Relaxed structures: TiV2

The outermost plane of V on both faces of a (10-10) film of TiV2 was replaced by Zn, Nb or Ta. The film has 36 atoms in its cell. They relaxed, at the in-plane lattice that an earlier step gave it.

A (10-10) film of TiV2, about 13 Å thick, relaxed in PBEsol:
36
Lattice="4.9939 0 0 0 7.9548 0 0 0 24.6285" pbc="T T F"
V 2.497 1.989 6.679
Ti 0 0.547 6.796
Ti 0 3.43 6.796
V 1.045 5.966 7.204
V 3.949 5.966 7.204
V 2.497 4.064 8.002
V 2.497 7.868 8.002
V 1.249 1.989 8.772
V 3.745 1.989 8.772
Ti 0 4.504 9.418
Ti 0 7.429 9.418
V 2.497 5.966 9.484
V 0 1.989 10.8
Ti 2.497 0.485 10.856
Ti 2.497 3.492 10.856
V 1.286 5.966 11.598
V 3.707 5.966 11.598
V 0 0 12.314
V 0 3.977 12.314
V 1.286 1.989 13.031
V 3.707 1.989 13.031
Ti 2.497 4.462 13.772
V 0 5.966 13.829
Ti 2.497 7.47 13.772
V 2.497 1.989 15.145
Ti 0 0.526 15.21
Ti 0 3.451 15.21
V 1.249 5.966 15.857
V 3.745 5.966 15.857
V 2.497 0.087 16.626
V 2.497 3.89 16.626
V 1.045 1.989 17.425
V 3.949 1.989 17.425
Ti 0 4.525 17.833
Ti 0 7.408 17.833
V 2.497 5.966 17.949

A (10-10) film of TiV2, about 13 Å thick, relaxed in r2SCAN:
36
Lattice="4.9939 0 0 0 7.9548 0 0 0 24.6285" pbc="T T F"
V 2.497 1.989 6.524
Ti 0 0.535 6.623
Ti 0 3.442 6.623
V 1.067 5.966 7.066
V 3.927 5.966 7.066
V 2.497 4.086 7.903
V 2.497 7.846 7.903
V 1.241 1.989 8.616
V 3.752 1.989 8.616
Ti 0 4.507 9.335
Ti 0 7.425 9.335
V 2.497 5.966 9.459
Ti 2.497 0.491 10.797
V 0 1.989 10.75
Ti 2.497 3.487 10.797
V 1.28 5.966 11.605
V 3.714 5.966 11.605
V 0 0 12.314
V 0 3.977 12.314
V 1.28 1.989 13.024
V 3.714 1.989 13.024
Ti 2.497 4.468 13.831
Ti 2.497 7.464 13.831
V 0 5.966 13.878
V 2.497 1.989 15.169
Ti 0 0.53 15.293
Ti 0 3.447 15.293
V 1.241 5.966 16.013
V 3.752 5.966 16.013
V 2.497 0.109 16.726
V 2.497 3.869 16.726
V 1.067 1.989 17.563
V 3.927 1.989 17.563
Ti 0 4.513 18.006
Ti 0 7.419 18.006
V 2.497 5.966 18.105

A (10-10) film of TiV2, about 13 Å thick, with Zn for the outermost V, relaxed in PBEsol:
36
Lattice="4.9939 0 0 0 7.9548 0 0 0 24.2736" pbc="T T F"
Zn 2.497 1.989 6.198
Ti 0 0.466 6.579
Ti 0 3.512 6.579
V 1.106 5.966 7.139
V 3.888 5.966 7.139
V 2.497 4.004 7.833
V 2.497 7.928 7.833
V 1.221 1.989 8.515
V 3.773 1.989 8.515
Ti 0 4.47 9.25
Ti 0 7.462 9.25
V 2.497 5.966 9.355
V 0 1.989 10.649
Ti 2.497 0.508 10.667
Ti 2.497 3.469 10.667
V 1.276 5.966 11.394
V 3.718 5.966 11.394
V 0 0 12.137
V 0 3.977 12.137
V 1.276 1.989 12.879
V 3.718 1.989 12.879
Ti 2.497 4.486 13.607
V 0 5.966 13.624
Ti 2.497 7.446 13.607
V 2.497 1.989 14.918
Ti 0 0.493 15.024
Ti 0 3.485 15.024
V 1.221 5.966 15.759
V 3.773 5.966 15.759
V 2.497 0.027 16.441
V 2.497 3.951 16.441
V 1.106 1.989 17.134
V 3.888 1.989 17.134
Ti 0 4.443 17.695
Ti 0 7.489 17.695
Zn 2.497 5.966 18.076

A (10-10) film of TiV2, about 13 Å thick, with Zn for the outermost V, relaxed in r2SCAN:
36
Lattice="4.9939 0 0 0 7.9548 0 0 0 24.2736" pbc="T T F"
Zn 2.497 1.989 6.096
Ti 0 0.461 6.427
Ti 0 3.516 6.427
V 1.109 5.966 6.986
V 3.885 5.966 6.986
V 2.497 4.029 7.757
V 2.497 7.904 7.757
V 1.198 1.989 8.374
V 3.796 1.989 8.374
Ti 0 4.47 9.156
Ti 0 7.462 9.156
V 2.497 5.966 9.32
Ti 2.497 0.513 10.611
V 0 1.989 10.608
Ti 2.497 3.464 10.611
V 1.267 5.966 11.393
V 3.727 5.966 11.393
V 0 0 12.137
V 0 3.977 12.137
V 1.267 1.989 12.881
V 3.727 1.989 12.881
Ti 2.497 4.491 13.662
V 0 5.966 13.665
Ti 2.497 7.441 13.662
V 2.497 1.989 14.954
Ti 0 0.493 15.117
Ti 0 3.484 15.117
V 1.198 5.966 15.899
V 3.796 5.966 15.899
V 2.497 0.051 16.517
V 2.497 3.926 16.517
V 1.109 1.989 17.288
V 3.885 1.989 17.288
Ti 0 4.439 17.846
Ti 0 7.493 17.846
Zn 2.497 5.966 18.178

A (10-10) film of TiV2, about 13 Å thick, with Nb for the outermost V, relaxed in PBEsol:
36
Lattice="4.9939 0 0 0 7.9548 0 0 0 24.2736" pbc="T T F"
Nb 2.497 1.989 6.223
Ti 0 0.549 6.609
Ti 0 3.428 6.609
V 1.076 5.966 7.041
V 3.918 5.966 7.041
V 2.497 4.023 7.824
V 2.497 7.909 7.824
V 1.248 1.989 8.609
V 3.746 1.989 8.609
Ti 0 4.48 9.224
Ti 0 7.452 9.224
V 2.497 5.966 9.289
Ti 2.497 0.499 10.697
V 0 1.989 10.676
Ti 2.497 3.479 10.697
V 1.279 5.966 11.363
V 3.715 5.966 11.363
V 0 0 12.137
V 0 3.977 12.137
V 1.279 1.989 12.91
V 3.715 1.989 12.91
Ti 2.497 4.476 13.577
V 0 5.966 13.597
Ti 2.497 7.456 13.577
Ti 0 0.503 15.049
V 2.497 1.989 14.985
Ti 0 3.474 15.049
V 1.248 5.966 15.664
V 3.746 5.966 15.664
V 2.497 0.046 16.449
V 2.497 3.932 16.449
V 1.076 1.989 17.233
V 3.918 1.989 17.233
Ti 0 4.527 17.665
Ti 0 7.405 17.665
Nb 2.497 5.966 18.051

A (10-10) film of TiV2, about 13 Å thick, with Nb for the outermost V, relaxed in r2SCAN:
36
Lattice="4.9939 0 0 0 7.9548 0 0 0 24.2736" pbc="T T F"
Nb 2.497 1.989 6.046
Ti 0 0.547 6.447
Ti 0 3.43 6.447
V 1.089 5.966 6.893
V 3.905 5.966 6.893
V 2.497 4.036 7.713
V 2.497 7.896 7.713
V 1.242 1.989 8.474
V 3.751 1.989 8.474
Ti 0 4.478 9.134
Ti 0 7.454 9.134
V 2.497 5.966 9.255
Ti 2.497 0.505 10.646
Ti 2.497 3.473 10.646
V 0 1.989 10.651
V 1.265 5.966 11.335
V 3.729 5.966 11.335
V 0 0 12.137
V 0 3.977 12.137
V 1.265 1.989 12.938
V 3.729 1.989 12.938
Ti 2.497 4.482 13.628
V 0 5.966 13.622
Ti 2.497 7.45 13.628
V 2.497 1.989 15.018
Ti 0 0.5 15.14
Ti 0 3.477 15.14
V 1.242 5.966 15.799
V 3.751 5.966 15.799
V 2.497 0.059 16.56
V 2.497 3.919 16.56
V 1.089 1.989 17.381
V 3.905 1.989 17.381
Ti 0 4.525 17.826
Ti 0 7.407 17.826
Nb 2.497 5.966 18.228

A (10-10) film of TiV2, about 13 Å thick, with Ta for the outermost V, relaxed in PBEsol:
36
Lattice="4.9939 0 0 0 7.9548 0 0 0 24.2736" pbc="T T F"
Ta 2.497 1.989 6.252
Ti 0 0.55 6.593
Ti 0 3.428 6.593
V 1.067 5.966 7.033
V 3.927 5.966 7.033
V 2.497 4.043 7.829
V 2.497 7.89 7.829
V 1.247 1.989 8.592
V 3.747 1.989 8.592
Ti 0 4.485 9.228
Ti 0 7.447 9.228
V 2.497 5.966 9.306
Ti 2.497 0.498 10.69
V 0 1.989 10.667
Ti 2.497 3.48 10.69
V 1.28 5.966 11.377
V 3.714 5.966 11.377
V 0 0 12.137
V 0 3.977 12.137
V 1.28 1.989 12.896
V 3.714 1.989 12.896
Ti 2.497 4.475 13.584
V 0 5.966 13.606
Ti 2.497 7.457 13.584
Ti 0 0.507 15.046
V 2.497 1.989 14.968
Ti 0 3.47 15.046
V 1.247 5.966 15.681
V 3.747 5.966 15.681
V 2.497 0.065 16.445
V 2.497 3.912 16.445
V 1.067 1.989 17.24
V 3.927 1.989 17.24
Ti 0 4.527 17.681
Ti 0 7.405 17.681
Ta 2.497 5.966 18.021

A (10-10) film of TiV2, about 13 Å thick, with Ta for the outermost V, relaxed in r2SCAN:
36
Lattice="4.9939 0 0 0 7.9548 0 0 0 24.2736" pbc="T T F"
Ta 2.497 1.989 6.092
Ti 0 0.549 6.425
Ti 0 3.428 6.425
V 1.076 5.966 6.883
V 3.918 5.966 6.883
V 2.497 4.059 7.716
V 2.497 7.873 7.716
V 1.243 1.989 8.454
V 3.751 1.989 8.454
Ti 0 4.485 9.141
Ti 0 7.447 9.141
V 2.497 5.966 9.275
Ti 2.497 0.503 10.634
V 0 1.989 10.633
Ti 2.497 3.474 10.634
V 1.269 5.966 11.361
V 3.725 5.966 11.361
V 0 0 12.137
V 0 3.977 12.137
V 1.269 1.989 12.913
V 3.725 1.989 12.913
Ti 2.497 4.48 13.64
V 0 5.966 13.641
Ti 2.497 7.452 13.64
V 2.497 1.989 14.999
Ti 0 0.508 15.133
Ti 0 3.469 15.133
V 1.243 5.966 15.82
V 3.751 5.966 15.82
V 2.497 0.081 16.557
V 2.497 3.896 16.557
V 1.076 1.989 17.39
V 3.918 1.989 17.39
Ti 0 4.526 17.848
Ti 0 7.406 17.848
Ta 2.497 5.966 18.182
